Relaxed structures: Pb2HfZrO6

Biaxial strain was applied to Pb2HfZrO6 in the (100) plane. Positive strain is tensile. The atoms and the rest of the lattice relaxed, so that the only stress is the imposed one.

Pb2HfZrO6 (P4mm), unstable to distortion according to a learned potential, relaxed in PBEsol (GPAW):
{"group": "P4mm", "cell": {"a": 4.11, "c": 16.883}, "sites": [["Hf", "1b", 0.5, 0.5, 0.6396], ["Hf", "1b", 0.5, 0.5, 0.889], ["O", "1b", 0.5, 0.5, 0.0063], ["O", "1b", 0.5, 0.5, 0.2569], ["O", "1b", 0.5, 0.5, 0.5075], ["O", "1b", 0.5, 0.5, 0.757], ["O", "2c", 0, 0.5, 0.1216], ["O", "2c", 0, 0.5, 0.372], ["O", "2c", 0, 0.5, 0.622], ["O", "2c", 0, 0.5, 0.8716], ["Pb", "1a", 0, 0, 0.0319], ["Pb", "1a", 0, 0, 0.2822], ["Pb", "1a", 0, 0, 0.5327], ["Pb", "1a", 0, 0, 0.7824], ["Zr", "1b", 0.5, 0.5, 0.1398], ["Zr", "1b", 0.5, 0.5, 0.3904]]}

Pb2HfZrO6 (P4mm), -1% biaxial strain in the (100) plane, relaxed in PBEsol (GPAW):
{"group": "Pmm2", "cell": {"a": 4.069, "b": 4.136, "c": 16.715}, "sites": [["Hf", "1d", 0.5, 0.5, 0.1112], ["Hf", "1d", 0.5, 0.5, 0.3608], ["O", "1b", 0, 0.5, 0.1288], ["O", "1b", 0, 0.5, 0.3785], ["O", "1b", 0, 0.5, 0.6286], ["O", "1b", 0, 0.5, 0.8789], ["O", "1c", 0.5, 0, 0.1272], ["O", "1c", 0.5, 0, 0.3769], ["O", "1c", 0.5, 0, 0.627], ["O", "1c", 0.5, 0, 0.8772], ["O", "1d", 0.5, 0.5, 0.2424], ["O", "1d", 0.5, 0.5, 0.4919], ["O", "1d", 0.5, 0.5, 0.7425], ["O", "1d", 0.5, 0.5, 0.9929], ["Pb", "1a", 0, 0, 0.2185], ["Pb", "1a", 0, 0, 0.4682], ["Pb", "1a", 0, 0, 0.7187], ["Pb", "1a", 0, 0, 0.9689], ["Zr", "1d", 0.5, 0.5, 0.6101], ["Zr", "1d", 0.5, 0.5, 0.8605]]}

Pb2HfZrO6 (P4mm), +1% biaxial strain in the (100) plane, relaxed in PBEsol (GPAW):
{"group": "Pmm2", "cell": {"a": 4.083, "b": 4.151, "c": 17.052}, "sites": [["Hf", "1d", 0.5, 0.5, 0.64], ["Hf", "1d", 0.5, 0.5, 0.8893], ["O", "1b", 0, 0.5, 0.1205], ["O", "1b", 0, 0.5, 0.371], ["O", "1b", 0, 0.5, 0.6209], ["O", "1b", 0, 0.5, 0.8704], ["O", "1c", 0.5, 0, 0.122], ["O", "1c", 0.5, 0, 0.3725], ["O", "1c", 0.5, 0, 0.6224], ["O", "1c", 0.5, 0, 0.8719], ["O", "1d", 0.5, 0.5, 0.0055], ["O", "1d", 0.5, 0.5, 0.2562], ["O", "1d", 0.5, 0.5, 0.5069], ["O", "1d", 0.5, 0.5, 0.7562], ["Pb", "1a", 0, 0, 0.0328], ["Pb", "1a", 0, 0, 0.2832], ["Pb", "1a", 0, 0, 0.5337], ["Pb", "1a", 0, 0, 0.7832], ["Zr", "1d", 0.5, 0.5, 0.1403], ["Zr", "1d", 0.5, 0.5, 0.391]]}

Pb2HfZrO6 (P4mm), +2% biaxial strain in the (100) plane, relaxed in PBEsol (GPAW):
{"group": "Pmm2", "cell": {"a": 4.057, "b": 4.192, "c": 17.221}, "sites": [["Hf", "1d", 0.5, 0.5, 0.6405], ["Hf", "1d", 0.5, 0.5, 0.8897], ["O", "1b", 0, 0.5, 0.1194], ["O", "1b", 0, 0.5, 0.3701], ["O", "1b", 0, 0.5, 0.6198], ["O", "1b", 0, 0.5, 0.8691], ["O", "1c", 0.5, 0, 0.1224], ["O", "1c", 0.5, 0, 0.373], ["O", "1c", 0.5, 0, 0.6228], ["O", "1c", 0.5, 0, 0.8721], ["O", "1d", 0.5, 0.5, 0.0046], ["O", "1d", 0.5, 0.5, 0.2554], ["O", "1d", 0.5, 0.5, 0.5063], ["O", "1d", 0.5, 0.5, 0.7554], ["Pb", "1a", 0, 0, 0.0337], ["Pb", "1a", 0, 0, 0.2843], ["Pb", "1a", 0, 0, 0.5347], ["Pb", "1a", 0, 0, 0.7841], ["Zr", "1d", 0.5, 0.5, 0.1409], ["Zr", "1d", 0.5, 0.5, 0.3917]]}

Pb2HfZrO6 (P4mm), +2% biaxial strain in the (100) plane, other dimensions held, relaxed in PBEsol (GPAW):
{"group": "Pmm2", "cell": {"a": 4.11, "b": 4.192, "c": 17.221}, "sites": [["Hf", "1d", 0.5, 0.5, 0.64], ["Hf", "1d", 0.5, 0.5, 0.8891], ["O", "1b", 0, 0.5, 0.1203], ["O", "1b", 0, 0.5, 0.3709], ["O", "1b", 0, 0.5, 0.6207], ["O", "1b", 0, 0.5, 0.87], ["O", "1c", 0.5, 0, 0.1219], ["O", "1c", 0.5, 0, 0.3725], ["O", "1c", 0.5, 0, 0.6222], ["O", "1c", 0.5, 0, 0.8716], ["O", "1d", 0.5, 0.5, 0.0041], ["O", "1d", 0.5, 0.5, 0.2549], ["O", "1d", 0.5, 0.5, 0.5058], ["O", "1d", 0.5, 0.5, 0.755], ["Pb", "1a", 0, 0, 0.0345], ["Pb", "1a", 0, 0, 0.285], ["Pb", "1a", 0, 0, 0.5355], ["Pb", "1a", 0, 0, 0.7849], ["Zr", "1d", 0.5, 0.5, 0.1403], ["Zr", "1d", 0.5, 0.5, 0.3911]]}
